Relaxed structures: Nb2WTiO8

Films of Nb2WTiO8 were cut with (010) or (100) faces. Each has the bulk's composition, and bare surfaces. Indices refer to the conventional cell of the ordered crystal (Cmmm). The in-plane lattice was held at the bulk's, and all atoms relaxed.

The (010) surface of Nb2WTiO8 (Cmmm), 10.3 Å film, relaxed in r2SCAN:
36
Lattice="5.8351 0 0 0 6.7733 0 0 0 22.8341" pbc="T T F"
O 0 0 6.687
O 2.918 0 6.704
O 1.459 2.062 7.792
O 4.376 2.062 7.792
O 1.459 4.711 7.792
O 4.376 4.711 7.792
Nb 1.448 0 7.89
Nb 4.387 0 7.89
W 2.918 3.387 8.023
Ti 0 3.387 8.213
O 0 0 9.358
O 2.918 0 9.393
O 2.918 3.387 9.852
O 0 3.387 10.016
Ti 0 0 11.417
W 2.918 0 11.417
O 1.474 1.346 11.417
O 4.361 1.346 11.417
Nb 1.591 3.387 11.417
Nb 4.244 3.387 11.417
O 1.474 5.428 11.417
O 4.361 5.428 11.417
O 0 3.387 12.818
O 2.918 3.387 12.982
O 2.918 0 13.441
O 0 0 13.476
Ti 0 3.387 14.621
W 2.918 3.387 14.811
Nb 1.448 0 14.944
Nb 4.387 0 14.944
O 1.459 2.062 15.042
O 4.376 2.062 15.042
O 1.459 4.711 15.042
O 4.376 4.711 15.042
O 0 0 16.147
O 2.918 0 16.13

The (010) surface of Nb2WTiO8 (Cmmm), 10.3 Å film, relaxed in PBEsol:
36
Lattice="5.7656 0 0 0 6.8023 0 0 0 22.8341" pbc="T T F"
O 0 0 6.679
O 2.883 0 6.693
O 1.446 2.062 7.804
O 4.319 2.062 7.804
O 1.446 4.74 7.804
O 4.319 4.74 7.804
Nb 1.432 0 7.896
Nb 4.334 0 7.896
W 2.883 3.401 8.041
Ti 0 3.401 8.194
O 0 0 9.37
O 2.883 0 9.399
O 2.883 3.401 9.872
O 0 3.401 10.001
Ti 0 0 11.417
W 2.883 0 11.417
O 1.472 1.369 11.417
O 4.294 1.369 11.417
Nb 1.538 3.401 11.417
Nb 4.227 3.401 11.417
O 1.472 5.434 11.417
O 4.294 5.434 11.417
O 0 3.401 12.834
O 2.883 3.401 12.962
O 2.883 0 13.435
O 0 0 13.464
Ti 0 3.401 14.64
W 2.883 3.401 14.793
Nb 1.432 0 14.938
Nb 4.334 0 14.938
O 1.446 2.062 15.031
O 4.319 2.062 15.031
O 1.446 4.74 15.031
O 4.319 4.74 15.031
O 2.883 0 16.141
O 0 0 16.156
